Relaxed structures: HfSnO4

In HfSnO4, every Sn atom was replaced by Si, Ti, V or Zr. Each began in the structure of HfSnO4, and the atoms and the lattice relaxed within its symmetry.

HfSiO4 (R-3m), unstable to distortion according to a learned potential, relaxed in PBEsol (VASP):
{"group": "R-3m", "cell": {"a": 3.501, "c": 15.622}, "sites": [["Hf", "3a", 0, 0, 0], ["O", "6c", 0, 0, 0.1355], ["O", "6c", 0, 0, 0.3835], ["Si", "3b", 0, 0, 0.5]]}

HfVO4 (R-3m), held on the lattice of HfSnO4, spin-polarized, relaxed in r2SCAN (VASP):
{"group": "R-3m", "cell": {"a": 3.527, "c": 18.019}, "sites": [["Hf", "3a", 0, 0, 0], ["O", "6c", 0, 0, 0.1296], ["O", "6c", 0, 0, 0.3781], ["V", "3b", 0, 0, 0.5]]}
